Relaxed structures: Ge3Si3N8

One point defect at a time was put into Ge3Si3N8: Ge vacancy (6-fold site); Ge vacancy (4-fold site); Si-on-Ge antisite (4-fold site). The perfect cell has 28 atoms. Its lattice was held, and the atoms relaxed.

A neutral Ge vacancy (6-fold site) in Ge3Si3N8 (R-3m), 28-atom cell, spin-polarized, relaxed in PBE (GPAW):
{"group": "R-3m", "cell": {"a": 5.691, "c": 28.04}, "sites": [["Ge", "3a", 0, 0, 0], ["Ge", "6c", 0, 0, 0.1873], ["Ge", "6c", 0, 0, 0.3122], ["N", "6c", 0, 0, 0.1194], ["N", "6c", 0, 0, 0.3809], ["N", "18h", 0.0165, 0.5083, 0.1192], ["N", "18h", 0.0252, 0.5126, 0.6208], ["Si", "18h", 0.0038, 0.5019, 0.2482]]}

A neutral Ge vacancy (4-fold site) in Ge3Si3N8 (R-3m), 28-atom cell, spin-polarized, relaxed in PBE (GPAW):
27
Lattice="-5.691 0 0 2.8455 4.9285 0 0 -3.2857 -9.3468" pbc="T T T"
N -2.845 -1.643 -8.527
N 0 -1.527 -8.306
N -1.322 0.763 -8.306
N 1.322 0.763 -8.306
Ge -2.845 1.643 -7.576
Ge 0 0 -7.089
N -4.501 -0.687 -5.676
N -1.19 -0.687 -5.676
N 0 1.374 -5.676
N -2.845 1.643 -5.672
Si -4.275 0.818 -4.641
Si -1.416 0.818 -4.641
Si -2.845 3.293 -4.641
N 0 0 -3.558
N -2.845 0.12 -3.614
N -1.527 2.404 -3.614
N 1.527 2.404 -3.614
Ge 0 3.286 -2.947
Ge -2.845 1.643 -2.329
Ge 0 0 -1.706
N -4.162 0.883 -1.082
N -1.529 0.883 -1.082
N -2.845 3.164 -1.082
N 0 3.286 -1.029
Si -2.845 -0.005 -0.012
Si -1.419 2.467 -0.012
Si 1.419 2.467 -0.012

A neutral Si-on-Ge antisite (4-fold site) in Ge3Si3N8 (R-3m), 28-atom cell, relaxed in PBE (GPAW):
28
Lattice="-5.691 0 0 2.8455 4.9285 0 0 -3.2857 -9.3468" pbc="T T T"
Si -4.267 -0.822 -9.331
Si -1.424 -0.822 -9.331
Si 0 1.644 -9.331
N 0 -1.515 -8.284
N -1.312 0.758 -8.284
N 1.312 0.758 -8.284
N -2.845 -1.643 -8.244
Ge -2.845 1.643 -7.613
Ge 0 0 -7.009
Si -2.845 -1.643 -6.409
N -4.326 -0.788 -5.769
N -1.365 -0.788 -5.769
N 0 1.576 -5.769
N -2.845 1.643 -5.693
Si 0 -1.648 -4.689
Si -1.427 0.824 -4.689
Si 1.427 0.824 -4.689
N 0 0 -3.684
N -2.845 0.13 -3.613
N -1.535 2.4 -3.613
N 1.535 2.4 -3.613
Ge 0 3.286 -2.94
Ge -2.845 1.643 -2.336
Ge 0 0 -1.729
N -4.154 0.887 -1.05
N -1.537 0.887 -1.05
N -2.845 3.154 -1.05
N 0 3.286 -1.014
